Computed properties of LaNi2Al2 (P4/nmm)

This crystal was derived from LaPd2Al2 (P4/nmm) by replacing Pd by Ni.

VASP relaxed the cell in r2SCAN, with PBE PAW potentials (Al, Ni, La), a 450 eV cutoff, Gaussian smearing of 0.1 eV. A copy was also relaxed with PBEsol (Quantum ESPRESSO) and the machine-learned potential SevenNet-0.

Computing times, on virtual CPUs of a shared Intel Xeon server
Method | k-points | One run
r2SCAN (VASP) | 7×7×3 | not given
PBEsol (Quantum ESPRESSO) | 7×7×3 | 2.7 min on 6 CPUs
MS0 (VASP) | 7×7×3 | not given
SevenNet-0 | n/a | under 1 s on 1 CPU
One run is the wall time to compute the 10-atom cell from scratch, at fixed geometry with those k-points, plus any analysis of its bands, orbitals and charges, which differs between methods.

A machine-learned potential finds that this structure, once disturbed, distorts and gains at least 8 meV per atom. The properties listed below are for a state with no moment on Ni. The density of states is a broadened average over interpolated bands, and can be 20% or more from the value at the Fermi level itself.

The crystal is tetragonal (P4/nmm). Its primitive cell in extended XYZ format, in Å:
10
Lattice="4.267 0 0 0 4.267 0 0 0 9.6441" pbc="T T T"
Al 0 0 4.822
Al 2.133 2.133 4.822
Al 2.133 0 8.528
Al 0 2.133 1.116
Ni 0 0 0
Ni 2.133 2.133 0
Ni 2.133 0 6.078
Ni 0 2.133 3.566
La 2.133 0 2.327
La 0 2.133 7.317

Property | Method and value
Formation energy (eV/atom) | r2SCAN gives −0.536, PBEsol gives −0.507, SevenNet-0 gives −0.584
Volume per atom (Å³) | r2SCAN gives 17.56, PBEsol gives 17.18, SevenNet-0 gives 17.80
Density of states at E_F (states/eV per atom) | r2SCAN gives 0.72, PBEsol gives 0.75

It has no band gap in r2SCAN.

At 0 K, SevenNet-0 finds a vibration that is very soft or unstable.